Relaxed structures: Nb

In pure Nb, every Nb atom was replaced by Mo or Ta. Each began in the structure of Nb, and the atoms and the lattice relaxed within its symmetry.

Nb (Im-3m), relaxed in r2SCAN+rVV10 (VASP):
{"group": "Im-3m", "cell": {"a": 3.311}, "sites": [["Nb", "2a", 0, 0, 0]]}
